Relaxed structures: Ge3SSeTe

Shear strain was applied to Ge3SSeTe between [010] and [001]. The strain is the decrease of the right angle between them, in hundredths of a radian. Indices refer to the conventional cell of the ordered crystal (Cm). Only the atoms relaxed in the strained cells.

Ge3SSeTe (Cm), +2.25% shear strain between [010] and [001], relaxed in PBE (VASP):
6
Lattice="-2.0075 0.1318 -3.7201 2.0109 0.177 -3.7202 -0.1103 -9.7995 0.0151" pbc="T T T"
Ge -0.126 -9.29 -7.31
S -0.083 -7.787 -5.309
Ge -0.037 -3.212 -4.897
Te -0.015 -1.417 -2.702
Ge -0.071 -6.527 -2.38
Se -0.042 -4.907 -0.295

Ge3SSeTe (Cm), +4.5% shear strain between [010] and [001], relaxed in PBE (VASP):
6
Lattice="-2.0059 0.1092 -3.7201 2.0125 0.1996 -3.7202 -0.2205 -9.7995 0.0151" pbc="T T T"
Ge -0.253 -9.292 -7.31
S -0.164 -7.787 -5.311
Ge -0.074 -3.212 -4.897
Te -0.03 -1.417 -2.702
Ge -0.142 -6.527 -2.379
Se -0.083 -4.905 -0.295

Ge3SSeTe (Cm), +6.75% shear strain between [010] and [001], relaxed in PBE (VASP):
6
Lattice="-2.0042 0.0866 -3.72 2.0142 0.2222 -3.7202 -0.3308 -9.7995 0.0151" pbc="T T T"
S -0.244 -7.785 -5.314
Ge -0.114 -3.214 -4.895
Ge 1.623 -9.382 -3.589
Te -0.043 -1.416 -2.703
Ge -0.216 -6.528 -2.376
Se -0.122 -4.901 -0.296
